Relaxed structures from a DFT study of Mo on Be's site in BeO (P63mc)

They can include metastable forms and reference structures, such as a clean host or a free molecule. Learned potentials proposed many of the starting structures, and made any amorphous part.

A periodic cell (Be51MoO52, charge +1, net moment 1 μB), relaxed in DD-RSH-CAM:
104
Lattice="6.7271 6.991 0 -2.6908 9.3213 0 4.0363 2.3303 8.741" pbc="T T T"
Be 1.4 3.984 0.021
Be 5.291 6.097 0.027
Be 0.011 6.214 0.004
Be 2.682 6.224 0.006
Be -1.28 8.465 0.021
Be 1.33 8.539 0.004
Be 3.896 8.543 0.024
Be 0.125 10.858 0.022
Be 2.728 10.883 0.008
Be 5.357 10.987 0.02
Be 1.333 13.171 0.008
Be 4.021 13.231 0.008
O -1.342 8.543 1.65
O 4.027 8.545 1.65
O 5.386 10.887 1.65
O 1.351 3.887 1.657
O 4.032 3.875 1.663
O 0.002 6.215 1.652
O 2.693 6.216 1.658
O 5.366 6.209 1.656
O 1.341 8.545 1.653
O 0.008 10.871 1.657
O 2.702 10.878 1.656
O 4.03 13.214 1.655
O 6.723 8.543 1.789
Be 2.692 3.103 2.194
Be 1.344 5.446 2.192
Be 4.024 5.428 2.198
Be 0.006 7.764 2.196
Be 2.68 7.767 2.196
Be 5.361 7.76 2.235
Be -1.337 10.086 2.223
Be 1.356 10.092 2.191
Be 4.041 10.102 2.191
Be 6.723 10.113 2.222
Be 2.692 12.429 2.19
Be 5.384 12.441 2.192
Be 4.036 14.761 2.189
O 1.344 5.443 3.83
O 0.002 7.767 3.839
O 2.688 7.771 3.835
O 1.349 10.094 3.83
O 4.04 10.097 3.832
O 5.385 12.432 3.832
O 4.039 14.762 3.828
O 2.695 3.108 3.859
O 4.034 5.426 3.859
O 5.368 7.762 3.855
O 8.081 7.758 3.852
O 6.724 10.111 3.852
O 2.684 12.432 3.856
Be 4.035 3.881 4.348
Be 1.331 3.898 4.359
Be 2.679 6.225 4.359
Be 5.393 6.216 4.365
Be 1.342 8.545 4.369
Be 4.031 8.545 4.376
Be 6.728 8.547 4.368
Be 0.002 10.856 4.359
Be 2.693 10.861 4.355
Be 5.376 10.882 4.372
Be 4.051 13.213 4.354
Be 6.729 13.209 4.368
Be 5.385 15.528 4.374
O 2.678 6.239 6.001
O 5.405 6.229 6
O 4.037 8.541 6.024
O 9.404 8.518 5.998
O 1.339 8.556 6.023
O 6.73 8.551 6.02
O 2.695 10.851 5.999
O 5.371 10.879 6.022
O 8.045 10.887 5.998
O 4.066 13.209 5.994
O 6.741 13.209 6.022
O 5.38 15.522 6.024
O 4.032 3.881 6.177
Be 4.039 5.568 6.498
Be 8.053 7.739 6.548
Be 5.394 7.786 6.549
Be 9.3 10.033 6.462
Be 1.339 10.1 6.544
Be 6.699 10.1 6.546
Be 2.805 12.364 6.493
Be 8.078 12.437 6.544
Be 4.044 14.752 6.546
Be 2.677 7.796 6.551
Be 4.043 10.081 6.55
Be 5.413 12.43 6.55
Be 6.73 14.759 6.555
O 4.06 5.747 8.131
O 9.111 9.924 8.126
O 2.973 12.294 8.129
O 6.712 5.409 8.212
O 8.029 7.7 8.21
O 2.659 7.829 8.209
O 5.409 7.809 8.207
O 4.052 10.059 8.206
O 6.667 10.101 8.206
O 5.459 12.429 8.21
O 8.121 12.416 8.211
O 6.732 14.76 8.214
O 8.056 17.137 8.213
Mo 3.983 3.849 8.475

A periodic cell (Be51MoO52), relaxed in DD-RSH-CAM:
104
Lattice="6.7271 6.991 0 -2.6908 9.3213 0 4.0363 2.3303 8.741" pbc="T T T"
Be 1.378 3.991 0.013
Be 5.287 6.14 0.014
Be -1.275 8.473 0.013
Be 3.929 8.529 0.012
Be 0.113 10.843 0.015
Be 2.733 10.884 0.005
Be 5.358 10.999 0.013
Be 1.323 13.174 0.005
Be 4.013 13.249 0.005
O 1.35 3.897 1.654
O 4.03 3.879 1.659
O 0 6.218 1.652
O 2.694 6.224 1.655
O 5.366 6.214 1.655
O -1.342 8.544 1.65
O 1.34 8.55 1.652
O 4.027 8.552 1.651
O 0.01 10.874 1.655
O 2.702 10.884 1.655
O 5.383 10.896 1.651
O 4.027 13.221 1.655
O 6.726 8.551 1.827
Be 2.688 3.107 2.191
Be 1.345 5.449 2.189
Be 4.028 5.436 2.196
Be 0.001 7.772 2.192
Be 2.686 7.776 2.19
Be 5.384 7.779 2.209
Be -1.352 10.104 2.21
Be 1.352 10.1 2.188
Be 4.045 10.105 2.185
Be 6.727 10.099 2.209
Be 2.689 12.435 2.191
Be 5.381 12.443 2.19
Be 4.032 14.772 2.184
O 2.691 3.112 3.847
O 1.345 5.45 3.828
O 4.032 5.433 3.848
O 0.001 7.771 3.838
O 2.685 7.779 3.833
O 1.35 10.1 3.828
O 4.042 10.101 3.831
O 2.686 12.437 3.845
O 5.383 12.439 3.832
O 4.037 14.768 3.828
O 5.363 7.766 3.857
O 8.086 7.759 3.857
O 6.723 10.126 3.857
Be 1.336 3.9 4.365
Be 4.032 3.886 4.388
Be 2.683 6.229 4.359
Be 5.385 6.223 4.365
Be 4.033 8.547 4.373
Be 1.341 8.553 4.369
Be 6.727 8.553 4.356
Be 0 10.868 4.364
Be 2.694 10.87 4.356
Be 5.379 10.887 4.373
Be 4.044 13.217 4.356
Be 6.73 13.212 4.369
Be 5.382 15.536 4.375
O 2.672 6.247 5.993
O 5.406 6.234 5.997
O 4.035 8.546 6.022
O 9.407 8.523 5.997
O 1.335 8.561 6.019
O 6.731 8.558 6.015
O 2.693 10.851 5.991
O 5.37 10.885 6.022
O 8.047 10.897 5.998
O 4.067 13.215 5.99
O 6.739 13.215 6.019
O 5.377 15.526 6.024
O 4.036 3.889 6.084
Be 4.037 5.555 6.522
Be 5.395 7.788 6.548
Be 8.058 7.75 6.549
Be 9.32 10.049 6.522
Be 1.337 10.115 6.548
Be 6.709 10.108 6.548
Be 2.787 12.378 6.518
Be 8.085 12.438 6.548
Be 2.675 7.799 6.553
Be 4.04 10.088 6.552
Be 5.408 12.436 6.552
Be 4.031 14.751 6.55
Be 6.726 14.765 6.556
O 4.037 5.833 8.116
O 9.075 9.908 8.116
O 3.029 12.24 8.113
O 6.699 5.405 8.213
O 8.025 7.695 8.208
O 5.418 7.825 8.204
O 2.645 7.852 8.208
O 4.061 10.047 8.204
O 6.662 10.11 8.204
O 5.472 12.434 8.209
O 8.118 12.429 8.21
O 6.727 14.766 8.212
O 8.054 17.139 8.211
Mo 4.033 3.891 8.427
Be 4.048 8.546 8.74
Be 6.724 8.565 8.74
Be 5.369 10.873 8.74

A periodic cell (Be51MoO52, charge -1, net moment 5 μB), relaxed in DD-RSH-CAM:
104
Lattice="6.7271 6.991 0 -2.6908 9.3213 0 4.0363 2.3303 8.741" pbc="T T T"
Mo 0.01 1.557 0.068
O 4.028 3.877 1.649
O 0 6.218 1.647
O 2.692 6.225 1.649
O 1.341 8.55 1.647
O 2.706 10.882 1.648
O 4.027 13.225 1.648
O 1.342 3.9 1.661
O 5.362 6.219 1.661
O -1.336 8.548 1.658
O 4.028 8.546 1.659
O 0.009 10.867 1.661
O 5.387 10.898 1.66
O 6.723 8.552 2.145
Be 2.68 3.103 2.179
Be 1.346 5.449 2.177
Be 4.027 5.435 2.181
Be 0.001 7.77 2.179
Be 2.686 7.777 2.179
Be 1.355 10.099 2.175
Be 4.051 10.101 2.178
Be 2.689 12.435 2.177
Be 5.379 12.445 2.178
Be 4.032 14.78 2.174
Be 5.354 7.764 2.284
Be -1.326 10.088 2.283
Be 6.724 10.133 2.284
O 2.684 3.107 3.835
O 4.028 5.431 3.832
O 1.343 5.456 3.82
O 0.004 7.766 3.832
O 2.681 7.78 3.827
O 1.358 10.095 3.817
O 4.046 10.099 3.831
O 2.69 12.433 3.825
O 5.38 12.446 3.825
O 4.039 14.774 3.82
O 5.325 7.747 3.914
O 8.122 7.737 3.911
O 6.72 10.168 3.914
Be 2.68 6.229 4.349
Be 6.727 8.554 4.346
Be 2.696 10.866 4.346
Be 4.043 13.223 4.345
Be 1.341 3.914 4.378
Be 4.03 3.884 4.37
Be 5.379 6.211 4.377
Be 1.342 8.547 4.361
Be 4.019 8.546 4.395
Be 0.017 10.865 4.376
Be 5.371 10.901 4.394
Be 6.728 13.213 4.362
Be 5.392 15.526 4.389
O 4.037 3.889 6.023
O 2.665 6.246 5.968
O 5.414 6.227 5.988
O 4.028 8.548 6.032
O 9.423 8.521 5.986
O 1.336 8.55 6.007
O 6.733 8.56 6.018
O 2.69 10.843 5.966
O 5.362 10.891 6.031
O 8.051 10.91 5.989
O 4.067 13.224 5.964
O 6.729 13.215 6.007
O 5.386 15.525 6.024
Be 2.623 3.075 6.511
Be 4.035 5.524 6.505
Be 1.342 10.104 6.534
Be 2.762 12.391 6.494
Be 8.077 12.444 6.536
Be 4.038 14.755 6.539
Be 2.678 7.785 6.558
Be 5.394 7.781 6.555
Be 8.067 7.762 6.551
Be 4.031 10.096 6.566
Be 6.716 10.111 6.555
Be 5.391 12.441 6.558
Be 6.727 14.762 6.552
O 4.031 5.856 8.031
O 9.062 9.901 8.038
O 3.05 12.225 8.02
O 6.724 5.421 8.186
O 8.036 7.698 8.204
O 2.641 7.843 8.205
O 5.425 7.823 8.205
O 4.056 10.041 8.208
O 6.661 10.119 8.204
O 5.466 12.444 8.206
O 8.091 12.446 8.184
O 6.728 14.764 8.203
O 8.058 17.106 8.184
Be 5.385 6.272 8.713
Be 4.045 8.539 8.728
Be 9.359 8.52 8.714
Be 6.732 8.565 8.726
Be 2.732 10.85 8.713
Be 5.366 10.878 8.727
Be 8.022 10.862 8.713
Be 4.089 13.177 8.714
Be 6.761 13.213 8.732
Be 9.417 13.278 8.716
Be 5.364 15.512 8.73
Be 8.054 15.571 8.732

A periodic cell (Be51MoO52, charge -2, net moment 2 μB), relaxed in DD-RSH-CAM:
104
Lattice="6.7271 6.991 0 -2.6908 9.3213 0 4.0363 2.3303 8.741" pbc="T T T"
Be 1.364 3.944 0.001
Be 5.329 6.188 0.005
Be -1.313 8.508 0.001
Be 3.962 8.542 0.003
Be 0.07 10.857 0.006
Be 5.372 10.953 0.004
O 1.359 3.903 1.664
O 4.036 3.881 1.663
O 0.002 6.21 1.659
O 2.697 6.232 1.659
O 5.369 6.208 1.667
O -1.344 8.532 1.664
O 1.331 8.553 1.659
O 4.014 8.56 1.665
O 0.019 10.879 1.666
O 2.701 10.885 1.664
O 5.373 10.898 1.665
O 4.028 13.217 1.663
O 6.726 8.552 1.82
Be 2.686 3.107 2.187
Be 1.349 5.444 2.184
Be 4.034 5.443 2.19
Be -0.005 7.77 2.185
Be 2.687 7.78 2.186
Be 5.397 7.787 2.173
Be -1.366 10.112 2.172
Be 1.347 10.104 2.187
Be 4.046 10.104 2.187
Be 6.728 10.085 2.175
Be 2.69 12.435 2.193
Be 5.381 12.436 2.188
Be 4.031 14.774 2.183
O 2.681 3.108 3.833
O 4.031 5.447 3.832
O 1.345 5.452 3.828
O 0.001 7.77 3.837
O 2.685 7.78 3.835
O 1.35 10.099 3.83
O 4.042 10.101 3.838
O 2.697 12.429 3.832
O 5.385 12.439 3.835
O 4.037 14.767 3.83
O 5.366 7.771 3.856
O 8.081 7.761 3.853
O 6.722 10.122 3.856
Be 1.336 3.896 4.373
Be 4.031 3.888 4.389
Be 2.687 6.224 4.37
Be 5.382 6.225 4.373
Be 4.038 8.545 4.379
Be 1.343 8.553 4.375
Be 6.728 8.554 4.359
Be -0.005 10.873 4.372
Be 2.692 10.873 4.373
Be 5.381 10.884 4.379
Be 4.04 13.216 4.371
Be 6.73 13.213 4.375
Be 5.38 15.542 4.376
O 4.034 3.895 5.971
O 2.667 6.247 5.988
O 5.413 6.239 5.994
O 4.036 8.54 6.024
O 9.407 8.519 5.991
O 1.335 8.556 6.011
O 6.733 8.561 6.021
O 2.692 10.844 5.99
O 5.366 10.886 6.024
O 8.04 10.902 5.993
O 4.069 13.219 5.987
O 6.735 13.217 6.012
O 5.382 15.529 6.015
Be 4.04 5.514 6.593
Be 2.675 7.784 6.569
Be 5.398 7.777 6.571
Be 8.068 7.758 6.566
Be 1.335 10.13 6.561
Be 4.029 10.089 6.575
Be 6.715 10.116 6.57
Be 9.353 10.068 6.598
Be 2.753 12.395 6.597
Be 5.396 12.443 6.57
Be 8.095 12.431 6.557
Be 4.021 14.746 6.558
Be 6.726 14.766 6.553
O 4.034 5.975 8.117
O 8.936 9.845 8.119
O 3.174 12.161 8.114
O 6.746 5.428 8.202
O 8.032 7.674 8.209
O 5.451 7.839 8.211
O 2.623 7.857 8.21
O 4.057 10.006 8.21
O 6.626 10.132 8.21
O 5.496 12.451 8.212
O 8.081 12.457 8.202
O 6.728 14.764 8.209
O 8.049 17.081 8.201
Mo 4.043 3.873 8.291
Be 4.05 8.52 8.728
Be 6.745 8.578 8.728
Be 5.343 10.883 8.729
Be 6.765 13.219 8.74
Be 5.37 15.51 8.739
Be 8.049 15.568 8.74

A periodic cell (Be51MoO52, charge -3, net moment 1 μB), relaxed in DD-RSH-CAM:
104
Lattice="6.7271 6.991 0 -2.6908 9.3213 0 4.0363 2.3303 8.741" pbc="T T T"
Be 1.315 3.49 0.038
Be -1.278 8.445 0.004
Be 5.319 11.005 0.006
Be 1.394 13.209 0.003
Be -0.388 11.074 0.059
O 1.334 8.55 1.648
O 4.015 8.559 1.649
O 1.363 3.898 1.707
O 4.054 3.894 1.678
O 0.005 6.204 1.654
O 2.701 6.226 1.654
O 5.37 6.22 1.658
O -1.342 8.522 1.665
O 0.011 10.89 1.709
O 2.697 10.89 1.654
O 5.361 10.906 1.668
O 4.028 13.225 1.665
O 6.701 8.541 1.854
Be 2.688 3.111 2.201
Be 1.353 5.432 2.157
Be 4.036 5.444 2.189
Be 0.003 7.765 2.171
Be 2.683 7.779 2.165
Be 5.38 7.784 2.186
Be -1.367 10.124 2.162
Be 1.337 10.11 2.15
Be 4.036 10.108 2.175
Be 6.736 10.082 2.164
Be 2.691 12.436 2.194
Be 5.386 12.44 2.184
Be 4.031 14.777 2.182
O 4.035 5.443 3.841
O 1.346 5.455 3.822
O 0.006 7.771 3.826
O 2.685 7.78 3.821
O 1.353 10.099 3.821
O 4.037 10.1 3.829
O 2.694 12.434 3.843
O 5.386 12.44 3.83
O 4.036 14.769 3.828
O 2.687 3.114 3.851
O 5.356 7.767 3.856
O 8.081 7.759 3.852
O 6.717 10.123 3.855
Be 1.33 3.903 4.362
Be 4.026 3.888 4.416
Be 2.686 6.225 4.37
Be 5.382 6.226 4.384
Be 4.032 8.544 4.378
Be 1.346 8.556 4.362
Be 6.728 8.553 4.356
Be -0.001 10.868 4.357
Be 2.69 10.875 4.374
Be 5.38 10.88 4.376
Be 4.044 13.216 4.378
Be 6.735 13.216 4.368
Be 5.385 15.544 4.373
O 3.979 3.87 6.014
O 5.42 6.245 5.99
O 2.663 6.252 5.975
O 4.029 8.54 6.007
O 9.413 8.519 5.978
O 1.339 8.561 5.998
O 6.746 8.56 6.004
O 2.691 10.844 5.984
O 5.364 10.868 6.006
O 8.029 10.909 5.982
O 4.084 13.214 5.983
O 6.744 13.227 5.995
O 5.399 15.538 5.995
Be 1.345 10.127 6.547
Be 9.336 10.068 6.54
Be 8.092 12.447 6.549
Be 6.729 14.77 6.55
Be 4.086 5.531 6.633
Be 2.679 7.784 6.565
Be 5.404 7.779 6.593
Be 8.073 7.756 6.559
Be 4.029 10.084 6.574
Be 6.71 10.108 6.567
Be 2.797 12.429 6.64
Be 5.409 12.431 6.594
Be 4.03 14.743 6.598
O 3.936 6.013 8.113
O 9.004 9.892 8.075
O 3.152 12.079 8.12
O 6.913 5.499 8.175
O 8.071 7.711 8.204
O 2.608 7.895 8.205
O 5.449 7.88 8.163
O 4.07 9.98 8.206
O 6.657 10.112 8.205
O 5.567 12.373 8.151
O 8.097 12.458 8.194
O 6.768 14.772 8.202
O 8.047 17.108 8.195
Mo 4.132 3.947 8.343
Be 4.092 8.486 8.703
Be 6.726 8.55 8.705
Be 9.362 8.546 8.721
Be 5.356 10.901 8.695
Be 8 10.87 8.711
Be 6.736 13.199 8.71
Be 8.048 15.589 8.733

A periodic cell (Be51MoO52, charge -4, net moment 2 μB), relaxed in DD-RSH-CAM:
104
Lattice="6.7271 6.991 0 -2.6908 9.3213 0 4.0363 2.3303 8.741" pbc="T T T"
Be 1.296 3.52 0.083
Be 5.729 6.482 0.126
Be -1.631 8.841 0.117
Be -0.43 10.989 0.126
Mo 0.033 1.539 0.194
O 4.042 3.865 1.664
O 0.02 6.191 1.663
O 2.705 6.211 1.666
O 5.358 6.176 1.749
O 1.356 8.522 1.661
O 4.012 8.528 1.667
O 2.732 10.86 1.659
O 5.388 10.907 1.67
O 4.03 13.201 1.663
O 1.374 3.911 1.754
O -1.295 8.44 1.755
O 0.111 10.872 1.754
Be -1.394 10.118 1.889
Be 2.706 3.078 2.221
Be 1.365 5.441 2.168
Be 4.032 5.41 2.172
Be 0.023 7.74 2.185
Be 2.684 7.758 2.167
O 6.628 8.602 2.205
Be 1.375 10.07 2.174
Be 4.068 10.082 2.17
Be 2.693 12.414 2.167
Be 5.393 12.441 2.168
Be 4.055 14.76 2.214
Be 5.339 7.743 2.283
Be 6.733 10.146 2.286
O 1.35 5.458 3.834
O 2.688 7.764 3.834
O 1.371 10.061 3.83
O 4.061 10.081 3.828
O 2.695 12.41 3.825
O 5.389 12.437 3.822
O 4.038 14.751 3.845
O 2.694 3.099 3.871
O 4.022 5.408 3.851
O 0.024 7.747 3.858
O 5.308 7.719 3.939
O 6.726 10.182 3.937
O 8.096 7.737 3.969
Be 6.745 8.528 4.33
Be 2.698 10.83 4.341
Be 4.059 13.213 4.343
Be 1.343 3.911 4.384
Be 4.029 3.866 4.382
Be 2.682 6.218 4.351
Be 5.383 6.193 4.391
Be 1.348 8.529 4.375
Be 4.025 8.527 4.415
Be -0.01 10.827 4.37
Be 5.38 10.89 4.408
Be 6.735 13.207 4.379
Be 5.398 15.547 4.384
O 2.689 10.809 5.93
O 4.087 13.215 5.927
O 4.039 3.88 6.01
O 2.66 6.233 5.957
O 5.419 6.2 5.991
O 1.342 8.524 6.011
O 4.018 8.525 6.035
O 6.724 8.555 6.024
O 5.36 10.875 6.021
O 8.051 10.906 5.985
O 6.735 13.203 6.008
O 5.401 15.503 6.024
O 6.749 17.831 5.989
Be 2.774 12.373 6.422
Be 2.631 3.06 6.503
Be 4.036 5.502 6.496
Be 8.073 12.432 6.547
Be 2.685 7.77 6.579
Be 5.399 7.759 6.613
Be 8.068 7.753 6.598
Be 1.346 10.086 6.556
Be 4.027 10.09 6.621
Be 6.711 10.088 6.575
Be 5.383 12.415 6.612
Be 4.06 14.734 6.558
Be 6.725 14.747 6.569
O 3.044 12.227 7.871
O 3.987 5.818 7.985
O 9.074 9.925 7.995
O 6.78 5.41 8.161
O 7.968 7.661 8.174
O 2.644 7.818 8.212
O 5.399 7.822 8.201
O 4.122 10.021 8.187
O 6.696 10.088 8.208
O 5.545 12.356 8.172
O 8.097 12.443 8.179
O 6.738 14.741 8.208
O 8.06 17.034 8.162
Be 6.731 8.503 8.693
Be 4.08 8.553 8.709
Be 8.048 10.845 8.694
Be 5.362 10.865 8.695
Be 6.733 13.176 8.719
Be 9.424 13.241 8.705
Be 5.359 15.524 8.708
Be 8.061 15.56 8.729

A periodic cell (Be51MoO52, net moment 2 μB), relaxed in DD-RSH-CAM:
104
Lattice="6.7271 6.991 0 -2.6908 9.3213 0 4.0363 2.3303 8.741" pbc="T T T"
Be 1.425 4.003 0.014
Be 5.305 6.094 0.016
Be 2.706 6.235 0.002
Be -1.314 8.511 0.004
Be 1.321 8.55 0
Be 3.928 8.498 0.015
Be 0.064 10.855 0.007
Be 2.735 10.87 0.007
Be 5.394 11.014 0.015
Be 1.337 13.153 0.005
Be 4.022 13.235 0.004
O 1.361 3.903 1.661
O 4.037 3.872 1.665
O 0.003 6.223 1.653
O 2.702 6.225 1.661
O 5.367 6.203 1.663
O -1.351 8.548 1.65
O 4.022 8.545 1.652
O 1.337 8.551 1.653
O 0.004 10.879 1.657
O 2.706 10.879 1.653
O 5.388 10.905 1.653
O 4.03 13.216 1.658
O 6.705 8.564 1.801
Be 2.692 3.106 2.194
Be 4.032 5.43 2.199
Be 1.35 5.453 2.188
Be -0.005 7.777 2.186
Be 2.683 7.775 2.192
Be 5.373 7.774 2.213
Be -1.362 10.108 2.19
Be 1.348 10.1 2.182
Be 4.047 10.104 2.182
Be 6.727 10.113 2.212
Be 2.692 12.432 2.195
Be 5.384 12.449 2.192
Be 4.034 14.768 2.184
O 1.347 5.451 3.831
O 0.002 7.77 3.835
O 2.688 7.779 3.833
O 8.077 7.762 3.843
O 1.35 10.098 3.824
O 4.042 10.103 3.831
O 5.384 12.44 3.836
O 4.04 14.764 3.828
O 2.694 3.113 3.857
O 4.034 5.43 3.858
O 5.366 7.769 3.853
O 6.724 10.123 3.854
O 2.682 12.437 3.856
Be 1.334 3.9 4.361
Be 4.029 3.887 4.392
Be 2.684 6.231 4.357
Be 5.394 6.224 4.36
Be 1.342 8.551 4.364
Be 4.035 8.55 4.374
Be 6.729 8.553 4.359
Be -0.002 10.859 4.353
Be 2.691 10.87 4.36
Be 5.378 10.888 4.373
Be 4.043 13.216 4.363
Be 6.731 13.213 4.371
Be 5.384 15.536 4.367
O 5.422 6.245 5.987
O 2.678 6.254 5.992
O 9.406 8.505 5.981
O 1.339 8.553 6.012
O 4.04 8.55 6.023
O 6.739 8.559 6.017
O 2.688 10.856 5.998
O 5.367 10.886 6.021
O 8.042 10.89 5.995
O 4.062 13.214 5.999
O 6.746 13.206 6.024
O 5.387 15.519 6.015
O 4.023 3.896 6.137
Be 4.05 5.602 6.507
Be 9.282 10.014 6.504
Be 1.337 10.099 6.546
Be 2.78 12.381 6.54
Be 4.046 14.755 6.55
Be 8.06 7.734 6.554
Be 2.679 7.805 6.552
Be 5.405 7.799 6.556
Be 4.034 10.095 6.559
Be 6.699 10.108 6.55
Be 5.406 12.435 6.559
Be 8.097 12.43 6.55
Be 6.734 14.755 6.556
O 4.113 5.903 8.106
O 9.043 9.808 8.105
O 2.964 12.279 8.132
O 6.727 5.416 8.203
O 8.026 7.66 8.21
O 2.656 7.853 8.206
O 5.44 7.856 8.208
O 4.045 10.069 8.205
O 6.656 10.117 8.204
O 5.46 12.435 8.211
O 8.165 12.399 8.211
O 6.743 14.743 8.212
O 8.052 17.1 8.2
Mo 3.895 3.967 8.421
Be 4.056 8.563 8.739

A periodic cell (Be51MoO52, net moment 4 μB), relaxed in DD-RSH-CAM:
104
Lattice="6.7271 6.991 0 -2.6908 9.3213 0 4.0363 2.3303 8.741" pbc="T T T"
O -1.344 8.546 1.648
O 4.029 8.554 1.648
O 5.383 10.894 1.649
O 1.35 3.894 1.657
O 4.03 3.878 1.662
O 0 6.216 1.651
O 2.696 6.223 1.661
O 5.365 6.214 1.658
O 1.339 8.552 1.652
O 0.008 10.876 1.657
O 2.702 10.887 1.657
O 4.024 13.22 1.657
O 6.725 8.552 1.843
Be 2.69 3.109 2.191
Be 1.345 5.45 2.184
Be 4.027 5.432 2.195
Be 0.002 7.77 2.183
Be 2.686 7.777 2.183
Be 5.357 7.765 2.228
Be -1.328 10.09 2.229
Be 1.354 10.099 2.183
Be 4.044 10.106 2.182
Be 6.725 10.13 2.229
Be 2.687 12.436 2.193
Be 5.38 12.444 2.183
Be 4.032 14.771 2.18
O 1.345 5.45 3.826
O 0 7.771 3.831
O 2.688 7.778 3.828
O 1.349 10.1 3.825
O 4.043 10.101 3.83
O 5.381 12.439 3.828
O 4.038 14.77 3.825
O 2.695 3.115 3.864
O 4.033 5.427 3.865
O 5.365 7.767 3.858
O 8.084 7.762 3.858
O 6.723 10.123 3.859
O 2.68 12.438 3.862
Be 1.333 3.906 4.367
Be 4.033 3.886 4.391
Be 2.678 6.232 4.357
Be 5.392 6.223 4.367
Be 1.341 8.55 4.361
Be 4.031 8.547 4.375
Be 6.727 8.554 4.371
Be 0.003 10.863 4.366
Be 2.693 10.863 4.355
Be 5.375 10.89 4.375
Be 4.048 13.22 4.354
Be 6.728 13.214 4.362
Be 5.385 15.535 4.372
O 5.41 6.238 5.993
O 2.669 6.252 5.986
O 4.035 8.542 6.02
O 9.407 8.519 5.99
O 1.332 8.558 6.008
O 6.734 8.559 6.021
O 2.694 10.845 5.986
O 5.368 10.887 6.02
O 8.043 10.9 5.993
O 4.071 13.217 5.984
O 6.738 13.217 6.008
O 5.381 15.526 6.013
O 4.036 3.89 6.221
Be 4.036 5.597 6.522
Be 9.285 10.029 6.525
Be 1.336 10.103 6.543
Be 2.823 12.356 6.518
Be 8.076 12.445 6.543
Be 4.042 14.757 6.544
Be 8.058 7.744 6.556
Be 2.67 7.803 6.555
Be 5.397 7.792 6.558
Be 4.043 10.081 6.558
Be 6.702 10.111 6.556
Be 5.414 12.438 6.556
Be 6.726 14.764 6.553
O 4.033 5.893 8.094
O 9.032 9.882 8.097
O 3.081 12.207 8.091
O 6.718 5.417 8.197
O 8.026 7.688 8.206
O 5.427 7.833 8.204
O 2.638 7.857 8.203
O 4.064 10.037 8.199
O 6.653 10.112 8.201
O 5.477 12.438 8.205
O 8.098 12.442 8.195
O 6.727 14.765 8.208
O 8.054 17.115 8.196
Mo 4.036 3.891 8.543
Be 5.415 6.309 8.735
Be 4.048 8.543 8.735
Be 9.337 8.478 8.736
Be 6.73 8.566 8.739
Be 2.75 10.805 8.733
Be 5.367 10.874 8.736
Be 7.976 10.866 8.732
Be 4.137 13.182 8.736
Be 6.763 13.217 8.74
Be 9.391 13.318 8.734
Be 5.366 15.506 8.74
Be 8.048 15.571 8.74

A periodic cell (Be51MoO52, charge -4), relaxed in DD-RSH-CAM:
104
Lattice="6.7271 6.991 0 -2.6908 9.3213 0 4.0363 2.3303 8.741" pbc="T T T"
Be 1.25 3.51 0.144
Be 5.69 6.503 0.178
Be -1.694 8.849 0.168
Be -0.476 11.031 0.187
Mo -0.033 1.567 0.265
O 4.055 8.54 1.614
O 2.737 10.854 1.649
O 5.403 10.883 1.616
O 0.023 6.202 1.658
O 2.714 6.227 1.664
O 1.371 8.525 1.659
O 1.357 13.16 1.67
O 4.046 13.18 1.66
O 1.451 3.978 1.78
O 5.342 6.084 1.777
O -1.297 8.447 1.757
O 0.1 10.857 1.754
Be 5.42 7.673 2.145
Be -1.359 10.088 2.051
Be 6.844 10.091 2.081
Be 2.723 3.085 2.237
Be 4.014 5.381 2.194
Be 1.379 5.476 2.19
Be 0.032 7.742 2.184
Be 2.718 7.765 2.155
Be 1.388 10.07 2.176
Be 4.086 10.08 2.16
Be 2.703 12.404 2.171
Be 5.411 12.42 2.164
Be 4.053 14.725 2.233
O 6.693 8.553 2.319
O 1.354 5.473 3.844
O 2.695 7.772 3.82
O 1.39 10.065 3.836
O 4.069 10.08 3.816
O 2.705 12.408 3.831
O 5.393 12.432 3.819
O 2.704 3.088 3.88
O 4.011 5.394 3.862
O 0.033 7.745 3.857
O 5.298 7.696 3.929
O 8.144 7.706 3.94
O 6.739 10.19 3.933
O 4.048 14.735 3.862
Be 6.736 8.537 4.172
Be 1.333 3.908 4.373
Be 4.033 3.86 4.391
Be 2.685 6.226 4.351
Be 5.379 6.195 4.391
Be 1.358 8.531 4.373
Be 4.044 8.519 4.395
Be 0.011 10.825 4.381
Be 2.715 10.837 4.354
Be 5.405 10.877 4.388
Be 4.061 13.198 4.364
Be 6.738 13.205 4.375
Be 5.407 15.527 4.398
O 4.034 3.879 6.015
O 2.657 6.247 5.955
O 5.416 6.194 5.995
O 1.339 8.539 6.014
O 4.016 8.538 6.022
O 6.726 8.545 6.015
O 2.691 10.832 5.961
O 5.361 10.873 6.011
O 8.055 10.913 5.981
O 4.073 13.199 5.963
O 6.733 13.207 6.006
O 5.39 15.496 6.032
O 6.743 17.83 5.992
Be 2.625 3.064 6.493
Be 4.033 5.506 6.486
Be 6.708 10.072 6.537
Be 2.747 12.389 6.472
Be 8.073 12.435 6.537
Be 2.687 7.787 6.559
Be 5.404 7.768 6.595
Be 8.044 7.758 6.592
Be 1.339 10.101 6.571
Be 4.034 10.091 6.608
Be 5.391 12.408 6.602
Be 4.042 14.732 6.579
Be 6.72 14.751 6.567
O 3.966 5.792 7.976
O 9.084 9.951 7.989
O 2.924 12.294 7.966
O 6.739 5.408 8.189
O 7.955 7.659 8.174
O 2.638 7.845 8.195
O 5.38 7.841 8.188
O 4.11 10.048 8.177
O 6.679 10.084 8.187
O 5.531 12.356 8.163
O 8.098 12.443 8.174
O 6.728 14.744 8.206
O 8.045 17.067 8.185
Be 6.716 8.499 8.686
Be 4.08 8.576 8.698
Be 7.996 10.834 8.651
Be 5.355 10.871 8.688
Be 6.723 13.176 8.71
Be 9.411 13.296 8.662
Be 5.339 15.523 8.716
Be 8.048 15.576 8.73
